Relaxed structures: Ba2Rh

Films of Ba2Rh with (11-20) faces were cut to different thicknesses. Each has the bulk's composition, and bare surfaces. The in-plane lattice was held at the bulk's, and all atoms relaxed.

The (11-20) surface of Ba2Rh (P-3m1), 4.4 Å film, relaxed in r2SCAN:
18
Lattice="21.5902 0 0 0 7.8619 0 0 0 15.211" pbc="T T F"
Ba 10.07 1.966 5.622
Ba 11.52 5.896 5.622
Ba 1.698 1.965 6.5
Ba 19.893 5.897 6.5
Ba 14.166 1.963 6.618
Ba 7.424 5.899 6.618
Rh 0 0 7.606
Rh 9.441 0.001 7.604
Rh 12.149 -0.001 7.604
Rh 0 3.931 7.605
Rh 9.441 3.932 7.607
Rh 12.149 3.93 7.607
Ba 7.424 1.968 8.593
Ba 14.166 5.894 8.593
Ba 19.893 1.966 8.711
Ba 1.698 5.896 8.711
Ba 11.52 1.965 9.589
Ba 10.07 5.897 9.589

The (11-20) surface of Ba2Rh (P-3m1), 4.4 Å film, relaxed in PBEsol:
18
Lattice="20.9151 0 0 0 7.6592 0 0 0 15.211" pbc="T T F"
Ba 9.746 1.915 5.613
Ba 11.169 5.745 5.613
Ba 1.726 1.915 6.53
Ba 19.189 5.744 6.53
Ba 13.766 1.916 6.609
Ba 7.149 5.743 6.609
Rh 0 0 7.605
Rh 9.122 0 7.606
Rh 11.793 0 7.606
Rh 0 3.83 7.606
Rh 9.122 3.829 7.605
Rh 11.793 3.83 7.605
Ba 7.149 1.914 8.602
Ba 13.766 5.746 8.602
Ba 19.189 1.915 8.681
Ba 1.726 5.745 8.681
Ba 11.169 1.915 9.598
Ba 9.746 5.744 9.598

The (11-20) surface of Ba2Rh (P-3m1), 6.6 Å film, relaxed in r2SCAN:
27
Lattice="21.5902 0 0 0 7.8619 0 0 0 17.4219" pbc="T T F"
Ba 15.589 3.04 6.449
Ba 6.001 4.822 6.449
Ba 8.506 1.228 6.518
Ba 1.265 1.802 6.489
Ba 20.325 6.06 6.489
Ba 13.084 6.634 6.518
Rh 14.551 0.853 7.412
Rh 0 3.931 7.41
Rh 7.039 7.009 7.412
Rh 0 0 8.711
Ba 5.105 1.146 8.711
Ba 19.458 2.137 8.711
Ba 12.28 2.523 8.711
Rh 7.423 3.076 8.711
Rh 14.167 4.786 8.711
Ba 9.31 5.339 8.711
Ba 2.132 5.725 8.711
Ba 16.485 6.716 8.711
Rh 14.551 0.853 10.009
Rh 0 3.931 10.012
Rh 7.039 7.009 10.009
Ba 8.506 1.228 10.904
Ba 1.265 1.802 10.932
Ba 20.325 6.06 10.932
Ba 13.084 6.634 10.904
Ba 15.589 3.04 10.973
Ba 6.001 4.822 10.973

The (11-20) surface of Ba2Rh (P-3m1), 6.6 Å film, relaxed in PBEsol:
27
Lattice="20.9151 0 0 0 7.6592 0 0 0 17.4219" pbc="T T F"
Ba 8.306 1.263 6.533
Ba 1.287 1.703 6.518
Ba 15.161 2.997 6.493
Ba 5.754 4.662 6.493
Ba 19.628 5.956 6.518
Ba 12.61 6.396 6.533
Rh 14.038 0.816 7.404
Rh 0 3.83 7.4
Rh 6.877 6.843 7.404
Rh 0 0 8.711
Ba 4.935 1.041 8.711
Ba 18.842 2.131 8.711
Ba 11.866 2.429 8.711
Rh 7.158 3.012 8.711
Rh 13.757 4.648 8.711
Ba 9.049 5.23 8.711
Ba 2.073 5.528 8.711
Ba 15.98 6.618 8.711
Rh 14.038 0.816 10.018
Rh 0 3.83 10.022
Rh 6.877 6.843 10.018
Ba 8.306 1.263 10.889
Ba 1.287 1.703 10.903
Ba 15.161 2.997 10.929
Ba 5.754 4.662 10.929
Ba 19.628 5.956 10.903
Ba 12.61 6.396 10.889

The (11-20) surface of Ba2Rh (P-3m1), 8.8 Å film, relaxed in r2SCAN:
36
Lattice="21.5902 0 0 0 7.8619 0 0 0 19.6329" pbc="T T F"
Ba 1.477 1.57 6.337
Ba 20.113 6.292 6.337
Ba 15.739 3.345 6.607
Ba 5.851 4.517 6.607
Ba 8.224 0.637 6.695
Ba 13.366 7.225 6.695
Rh 0 3.931 6.824
Rh 0 0 8.26
Rh 14.631 1.256 8.492
Rh 7.09 2.728 8.483
Rh 14.5 5.134 8.483
Rh 6.959 6.606 8.492
Ba 20.026 2.573 8.703
Ba 1.564 5.289 8.703
Ba 5.016 0.721 8.981
Ba 12.547 3.102 8.957
Ba 9.043 4.759 8.957
Ba 16.574 7.141 8.981
Ba 9.043 0.829 10.676
Ba 16.574 3.21 10.651
Ba 5.016 4.652 10.651
Ba 12.547 7.033 10.676
Ba 1.564 1.358 10.93
Ba 20.026 6.504 10.93
Rh 14.5 1.203 11.15
Rh 6.959 2.675 11.141
Rh 14.631 5.187 11.141
Rh 7.09 6.659 11.15
Rh 0 3.931 11.372
Rh 0 0 12.809
Ba 13.366 3.294 12.937
Ba 8.224 4.568 12.937
Ba 5.851 0.586 13.026
Ba 15.739 7.276 13.026
Ba 20.113 2.361 13.295
Ba 1.477 5.501 13.295

The (11-20) surface of Ba2Rh (P-3m1), 8.8 Å film, relaxed in PBEsol:
36
Lattice="20.9151 0 0 0 7.6592 0 0 0 19.6329" pbc="T T F"
Ba 1.488 1.497 6.389
Ba 19.427 6.162 6.389
Ba 15.329 3.184 6.623
Ba 5.586 4.475 6.623
Ba 7.956 0.693 6.731
Ba 12.959 6.967 6.731
Rh 0 3.83 6.768
Rh 0 0 8.367
Rh 14.209 1.215 8.488
Rh 6.815 2.713 8.507
Rh 14.1 4.946 8.507
Rh 6.706 6.445 8.488
Ba 19.391 2.529 8.708
Ba 1.524 5.131 8.708
Ba 4.776 0.737 8.999
Ba 12.131 2.983 8.98
Ba 8.784 4.676 8.98
Ba 16.139 6.923 8.999
Ba 16.139 3.093 10.634
Ba 4.776 4.566 10.634
Ba 8.784 0.846 10.653
Ba 12.131 6.813 10.653
Ba 1.524 1.301 10.925
Ba 19.391 6.358 10.925
Rh 14.1 1.116 11.126
Rh 6.706 2.615 11.145
Rh 14.209 5.044 11.145
Rh 6.815 6.543 11.126
Rh 0 3.83 11.266
Rh 0 0 12.865
Ba 12.959 3.137 12.902
Ba 7.956 4.522 12.902
Ba 5.586 0.646 13.01
Ba 15.329 7.013 13.01
Ba 19.427 2.332 13.244
Ba 1.488 5.327 13.244
